Relaxed structures: Hf2ZrS4Se2

In a sheet of Hf2ZrS4Se2, one Zr atom in 4 was replaced by Sc, V or Nb. All runs used one cell of 36 atoms, in which the atoms and the in-plane lattice relaxed.

Sc substituting for Zr in a sheet of Hf2ZrS4Se2, 1 in 4, relaxed in r2SCAN:
36
Lattice="-12.7781 -0.0019 0 6.3818 -11.0703 0 0 0 16.253" pbc="T T F"
Se -5.337 -9.21 6.522
Se 1.052 -9.216 6.52
Se -8.525 -3.677 6.514
Se -2.156 -3.676 6.521
S -8.531 -7.367 6.709
S -2.144 -7.368 6.7
S -5.314 -5.568 6.712
S 1.086 -5.582 6.71
S -11.715 -1.816 6.708
S -5.336 -1.832 6.711
S -8.5 -0.033 6.712
S -2.112 -0.031 6.703
Zr -3.169 -9.245 8.126
Zr 3.22 -9.243 8.124
Hf -6.43 -7.361 8.126
Hf -0.039 -7.326 8.127
Hf -3.169 -5.52 8.124
Hf 3.16 -5.518 8.126
Zr -6.361 -3.709 8.129
Sc 0.029 -3.709 8.126
Hf -9.649 -1.845 8.126
Hf -3.202 -1.842 8.126
Hf -6.388 -0.001 8.126
Hf 0.001 -0.033 8.129
S 2.105 -11.069 9.542
S -7.426 -9.223 9.541
S -1.035 -9.226 9.54
S -1.095 -5.551 9.545
S -7.474 -5.538 9.544
S -10.598 -3.69 9.543
S -4.227 -3.691 9.55
S -4.283 -11.07 9.553
Se -4.282 -7.384 9.731
Se 2.11 -7.384 9.739
Se -7.467 -1.846 9.733
Se -1.09 -1.832 9.732

Sc substituting for Zr in a sheet of Hf2ZrS4Se2, 1 in 4, relaxed in PBEsol:
36
Lattice="-12.573 -0.0019 0 6.2794 -10.8926 0 0 0 16.253" pbc="T T F"
Se -5.249 -9.064 6.508
Se 1.038 -9.068 6.504
Se -8.385 -3.619 6.5
Se -2.115 -3.617 6.505
S -2.109 -7.252 6.684
S 4.179 -7.249 6.692
S -5.229 -5.476 6.695
S 1.066 -5.488 6.694
S -11.53 -1.792 6.693
S -5.25 -1.804 6.695
S -8.365 -0.031 6.696
S -2.078 -0.029 6.688
Zr -3.122 -9.094 8.126
Zr 3.164 -9.092 8.124
Hf -6.324 -7.244 8.126
Hf -0.04 -7.212 8.127
Hf -3.122 -5.429 8.122
Hf 3.112 -5.431 8.126
Zr -6.263 -3.648 8.129
Sc 0.03 -3.65 8.126
Hf -9.492 -1.811 8.126
Hf -3.152 -1.811 8.126
Hf -6.286 -0.001 8.126
Hf -0.004 -0.03 8.131
S -4.211 -10.892 9.569
S 2.073 -10.89 9.558
S -7.309 -9.076 9.558
S -1.02 -9.078 9.557
S -1.075 -5.457 9.56
S -7.353 -5.448 9.561
S -10.433 -3.631 9.559
S -4.16 -3.633 9.565
Se -4.211 -7.267 9.745
Se -7.346 -1.818 9.749
Se -1.07 -1.808 9.748
Se 2.079 -7.268 9.753

V substituting for Zr in a sheet of Hf2ZrS4Se2, 1 in 4, spin-polarized, relaxed in r2SCAN:
36
Lattice="-12.7358 0.0086 0 6.3698 -11.0284 0 0 0 16.253" pbc="T T F"
Se -5.32 -9.193 6.524
Se 1.054 -9.157 6.515
Se -8.51 -3.652 6.515
Se -2.008 -3.654 6.558
S -2.125 -7.324 6.7
S 4.23 -7.327 6.712
S -5.276 -5.535 6.707
S 1.025 -5.438 6.744
S -5.302 -1.817 6.71
S -8.489 -0.042 6.719
S -2.1 -0.035 6.708
S 0.984 -1.945 6.771
Zr -3.159 -9.198 8.126
Zr 3.21 -9.204 8.13
Hf -6.397 -7.328 8.126
Hf -0.026 -7.291 8.112
Hf -3.152 -5.48 8.11
Hf 3.153 -5.496 8.126
Zr -6.342 -3.684 8.123
V 0.048 -3.702 8.126
Hf -9.615 -1.837 8.141
Hf -3.179 -1.838 8.126
Hf -6.369 0.005 8.126
Hf -0.01 -0.042 8.143
S -7.389 -9.194 9.546
S -1.017 -9.163 9.534
S -7.458 -5.506 9.541
S -1.007 -5.391 9.482
S -4.201 -3.674 9.545
S 2.04 -3.681 9.509
S -4.257 -0.009 9.543
S -10.636 -0.001 9.553
Se -4.243 -7.328 9.729
Se 2.099 -7.342 9.738
Se -1.021 -1.945 9.695
Se -7.459 -1.84 9.738

V substituting for Zr in a sheet of Hf2ZrS4Se2, 1 in 4, spin-polarized, relaxed in PBEsol:
36
Lattice="-12.5145 0.0047 0 6.2558 -10.8387 0 0 0 16.253" pbc="T T F"
Se -5.23 -9.037 6.504
Se 1.032 -8.998 6.5
Se -8.362 -3.595 6.493
Se -1.958 -3.597 6.543
S -2.09 -7.2 6.683
S 4.15 -7.199 6.695
S -5.183 -5.441 6.694
S 0.992 -5.329 6.728
S 0.964 -1.92 6.747
S -5.208 -1.791 6.694
S -8.343 -0.042 6.699
S -2.065 -0.036 6.686
Zr -3.108 -9.042 8.126
Zr 3.15 -9.046 8.129
Hf -6.289 -7.204 8.126
Hf -0.03 -7.164 8.121
Hf -3.093 -5.387 8.119
Hf 3.087 -5.396 8.126
Zr -6.234 -3.622 8.124
V 0.05 -3.641 8.126
Hf -9.453 -1.807 8.131
Hf -3.114 -1.814 8.126
Hf -6.255 0.001 8.126
Hf -0.008 -0.046 8.134
S -0.984 -5.293 9.506
S 1.983 -3.614 9.525
S -7.264 -9.043 9.559
S -1.005 -9.008 9.554
S -7.335 -5.411 9.558
S -4.13 -3.611 9.567
S -10.45 -0.005 9.57
S -4.18 -0.011 9.559
Se -4.172 -7.206 9.749
Se -0.991 -1.924 9.71
Se 2.064 -7.216 9.76
Se -7.333 -1.811 9.753

Nb substituting for Zr in a sheet of Hf2ZrS4Se2, 1 in 4, spin-polarized, relaxed in r2SCAN:
36
Lattice="-12.7632 -0.0022 0 6.3742 -11.0576 0 0 0 16.253" pbc="T T F"
Se -5.339 -9.223 6.53
Se 1.054 -9.202 6.505
Se -8.534 -3.663 6.526
Se -2.09 -3.68 6.508
S -2.143 -7.357 6.696
S 4.233 -7.347 6.717
S -5.305 -5.559 6.703
S 1.044 -5.522 6.696
S 1.019 -1.897 6.748
S -5.317 -1.834 6.719
S -8.502 -0.05 6.728
S -2.093 -0.04 6.716
Zr -3.17 -9.232 8.126
Zr 3.208 -9.23 8.125
Hf -6.44 -7.343 8.126
Hf -0.032 -7.349 8.094
Hf -3.196 -5.522 8.102
Hf 3.127 -5.494 8.126
Zr -6.359 -3.7 8.128
Nb 0.029 -3.704 8.126
Hf -3.163 -1.86 8.126
Hf -6.361 -0.013 8.126
Hf -9.607 -1.833 8.159
Hf -0.007 -0.002 8.151
S -1.024 -9.197 9.525
S -7.478 -5.529 9.536
S -1.042 -5.465 9.505
S -4.206 -3.697 9.537
S -4.262 -0.008 9.534
S -4.28 -11.058 9.557
S -7.418 -9.217 9.55
S 2.111 -3.676 9.557
Se -4.261 -7.357 9.723
Se 2.09 -7.364 9.727
Se -1.051 -1.882 9.745
Se -7.459 -1.848 9.748

Nb substituting for Zr in a sheet of Hf2ZrS4Se2, 1 in 4, spin-polarized, relaxed in PBEsol:
36
Lattice="-12.5156 0.0001 0 6.2524 -10.842 0 0 0 16.253" pbc="T T F"
Se -5.226 -9.035 6.492
Se 1.029 -9.011 6.497
Se -8.361 -3.604 6.491
Se -2.017 -3.605 6.512
S -2.092 -7.203 6.685
S 4.156 -7.206 6.686
S -5.184 -5.45 6.691
S 1.019 -5.382 6.7
S 1 -1.864 6.696
S -5.209 -1.796 6.683
S -8.333 -0.04 6.688
S -2.07 -0.038 6.68
Hf -0.009 -10.84 8.126
Zr -3.108 -9.05 8.126
Zr 3.148 -9.047 8.127
Hf -6.294 -7.209 8.126
Hf -0.032 -7.194 8.126
Hf -3.125 -5.415 8.139
Hf 3.109 -5.411 8.126
Zr -6.237 -3.628 8.126
Nb 0.012 -3.622 8.126
Hf -9.431 -1.799 8.127
Hf -3.156 -1.792 8.126
Hf -0.002 -0.009 8.114
S -7.264 -9.049 9.562
S -1.008 -9.024 9.565
S -7.329 -5.421 9.567
S -1.017 -5.356 9.557
S -4.133 -3.609 9.573
S 2.04 -3.615 9.553
S -10.453 -0.01 9.567
S -4.178 -0.011 9.57
Se -1.016 -1.872 9.74
Se -4.179 -7.222 9.761
Se 2.066 -7.22 9.762
Se -7.327 -1.811 9.756
